AlGaS2Te (Cc)

This crystal was built from Ga2S2Te (I41md) by replacing 50% of the Ga by Al in an ordered pattern.

Method
Our DFT code relaxed the cell in r2SCAN, with our DFT code's soft PAW datasets, plane waves to 500 eV, Gaussian smearing of 0.02 eV. That geometry also served for G0W0@HSE06 (VASP).

Computing times, on virtual CPUs of a shared AMD EPYC server
Method | k-points | One run
r2SCAN (our DFT code) | 5×5×5 | 2.8 min on 1 CPU
r2SCAN+D4 (our DFT code) | 5×5×5 | 70 s on 1 CPU
MS1 (VASP) | 5×5×5 | not given
RS-DDH+SOC (our DFT code) | 3×3×3 | 3.1 min on 4 CPUs
HSE06 (VASP) | 2×2×2 | not given
G0W0@HSE06 (VASP) | 2×2×2 | not given
evGW0@PBEsol (VASP) | 2×2×2 | not given
One run is the wall time to compute the 10-atom cell from scratch, at fixed geometry with those k-points, plus any analysis of its bands, orbitals and charges, which differs between methods. One run of RS-DDH+SOC (our DFT code) leaves out the run for its permittivity. Semilocal runs correct the energies, forces and stresses of HSE06 (VASP) for a coarse k-mesh, and a single run's time leaves them out.

The G0W0@HSE06 k-mesh misses a band edge, which was reached by a step of 0.14 eV along the r2SCAN bands. Spin-orbit coupling is left out of the properties listed below, though the crystal holds Te. The formation energy's elemental references include the S8 molecule.

Structure
The crystal is monoclinic (Cc). Its primitive cell in JSON:
{"lattice_angstrom": [[-3.571, 3.5547, 5.1059], [3.5547, -3.571, 5.1059], [3.5695, 3.5695, -5.1173]], "species": ["S", "S", "S", "S", "Al", "Al", "Ga", "Ga", "Te", "Te"], "fractional": [[0.4835, 0.2215, 0.2629], [0.9747, 0.2152, 0.242], [0.9652, 0.2247, 0.742], [0.9715, 0.7335, 0.7629], [0.2156, 0.0024, 0.2163], [0.7524, 0.4656, 0.7163], [0.7518, 0.0254, 0.2779], [0.7754, 0.0018, 0.7779], [0.5972, 0.5895, 0.0009], [0.3395, 0.8472, 0.5009]]}

Properties
Method | Band gap (eV) | Formation energy (eV/atom) | Volume per atom (Å³) | Mean static permittivity
r2SCAN | 2.41 | −0.883 | 25.91 | 7.9
G0W0@HSE06 | 3.76 | n/a | n/a | n/a

In r2SCAN the gap is indirect; the valence edge is mainly Te p. The self-consistent evGW0@PBEsol in the program VASP gives a band gap of 3.48 eV.

Stability
At 0 K, r2SCAN finds no imaginary vibration at the zone centre.